Crystal record: WCoNi2Si8 (P2/m)

WCoNi2Si8 was built from RuCoNi2Si8 (P2/m; itself made from NiSi2 by substitution) by replacing Ru by W.

Method
The geometry is from PBE (VASP, 450 eV cutoff) under symmetry constraints. Values from the machine-learned potential SevenNet-l3i5 and MS2 (VASP) follow a separate relaxation.

Computing times, on virtual CPUs of a shared server
Method | k-points | One run
PBE (VASP) | 5×8×5 | 3.8 min on 2 CPUs
MS2 (VASP) | 5×8×5 | 4 min on 12 CPUs
SevenNet-l3i5 | n/a | 1 s on 1 CPU
One run is the wall time to compute the 12-atom cell from scratch, at fixed geometry with those k-points, plus any analysis of its bands, orbitals and charges, which differs between methods.

The density of states is a broadened average over interpolated bands, and can be 20% or more from the value at the Fermi level itself. The properties listed below are for a state with no moment on Co or Ni.

Structure
{"space_group": "P2/m (No. 10)", "abc_angstrom": [7.152, 3.662, 7.201], "angles": [90, 116, 90], "sites": [["Si", "2n", 0.8808, 0.5, 0.1138], ["Si", "2n", 0.6128, 0.5, 0.372], ["Si", "2m", 0.3655, 0, 0.1284], ["Si", "2m", 0.1386, 0, 0.352], ["Co", "1a", 0, 0, 0], ["Ni", "1e", 0.5, 0.5, 0], ["Ni", "1g", 0.5, 0, 0.5], ["W", "1f", 0, 0.5, 0.5]]}

Properties
Formation energy (eV/atom): PBE gives −0.185, SevenNet-l3i5 gives −0.333
Volume per atom (Å³): PBE gives 14.12, SevenNet-l3i5 gives 13.93, MS2 gives 13.69
Bulk modulus (GPa): SevenNet-l3i5 gives 144
Density of states within 0.4 eV of E_F (states/eV per atom): PBE gives 0.43, MS2 gives 0.38

It has no band gap in PBE. The tight-binding model GFN1-xTB has no result, as it relaxes the crystal to another structure.

Stability
At 0 K, SevenNet-l3i5 finds it unstable, with imaginary vibration at the zone centre (down to 46i cm⁻¹).